Relaxed structures: Mg4Zn3O7

Biaxial strain was applied to Mg4Zn3O7 in the (010) plane. Positive strain is tensile. The atoms and the rest of the lattice relaxed, so that the only stress is the imposed one.

Mg4Zn3O7 (Imm2), +1% biaxial strain in the (010) plane, relaxed in PBE (VASP):
{"group": "Imm2", "cell": {"a": 3.066, "b": 4.246, "c": 21.436}, "sites": [["Mg", "2a", 0, 0, 0.1435], ["Mg", "2a", 0, 0, 0.2859], ["Mg", "2a", 0, 0, 0.4276], ["Mg", "2a", 0, 0, 0.8572], ["O", "2b", 0, 0.5, 0.1431], ["O", "2b", 0, 0.5, 0.2881], ["O", "2b", 0, 0.5, 0.4263], ["O", "2b", 0, 0.5, 0.5734], ["O", "2b", 0, 0.5, 0.7149], ["O", "2b", 0, 0.5, 0.8568], ["O", "2b", 0, 0.5, 0.9973], ["Zn", "2a", 0, 0, 0.571], ["Zn", "2a", 0, 0, 0.7154], ["Zn", "2a", 0, 0, 0.9994]]}

Mg4Zn3O7 (Imm2), +2% biaxial strain in the (010) plane, relaxed in PBE (VASP):
{"group": "Imm2", "cell": {"a": 3.096, "b": 4.21, "c": 21.648}, "sites": [["Mg", "2a", 0, 0, 0.1435], ["Mg", "2a", 0, 0, 0.2861], ["Mg", "2a", 0, 0, 0.4276], ["Mg", "2a", 0, 0, 0.8571], ["O", "2b", 0, 0.5, 0.1431], ["O", "2b", 0, 0.5, 0.2882], ["O", "2b", 0, 0.5, 0.4262], ["O", "2b", 0, 0.5, 0.5735], ["O", "2b", 0, 0.5, 0.7149], ["O", "2b", 0, 0.5, 0.8568], ["O", "2b", 0, 0.5, 0.9972], ["Zn", "2a", 0, 0, 0.5712], ["Zn", "2a", 0, 0, 0.7154], ["Zn", "2a", 0, 0, 0.9992]]}

Mg4Zn3O7 (Imm2), +3% biaxial strain in the (010) plane, relaxed in PBE (VASP):
{"group": "Imm2", "cell": {"a": 3.126, "b": 4.177, "c": 21.861}, "sites": [["Mg", "2a", 0, 0, 0.1434], ["Mg", "2a", 0, 0, 0.2862], ["Mg", "2a", 0, 0, 0.4275], ["Mg", "2a", 0, 0, 0.857], ["O", "2b", 0, 0.5, 0.1432], ["O", "2b", 0, 0.5, 0.2883], ["O", "2b", 0, 0.5, 0.4261], ["O", "2b", 0, 0.5, 0.5737], ["O", "2b", 0, 0.5, 0.715], ["O", "2b", 0, 0.5, 0.8568], ["O", "2b", 0, 0.5, 0.997], ["Zn", "2a", 0, 0, 0.5714], ["Zn", "2a", 0, 0, 0.7154], ["Zn", "2a", 0, 0, 0.999]]}

Mg4Zn3O7 (Imm2), +3% biaxial strain in the (010) plane, other dimensions held, relaxed in PBE (VASP):
{"group": "Imm2", "cell": {"a": 3.126, "b": 4.283, "c": 21.861}, "sites": [["Mg", "2a", 0, 0, 0.1434], ["Mg", "2a", 0, 0, 0.286], ["Mg", "2a", 0, 0, 0.4278], ["Mg", "2a", 0, 0, 0.8571], ["O", "2b", 0, 0.5, 0.1431], ["O", "2b", 0, 0.5, 0.288], ["O", "2b", 0, 0.5, 0.4264], ["O", "2b", 0, 0.5, 0.5733], ["O", "2b", 0, 0.5, 0.7148], ["O", "2b", 0, 0.5, 0.8568], ["O", "2b", 0, 0.5, 0.9974], ["Zn", "2a", 0, 0, 0.5712], ["Zn", "2a", 0, 0, 0.7153], ["Zn", "2a", 0, 0, 0.9993]]}
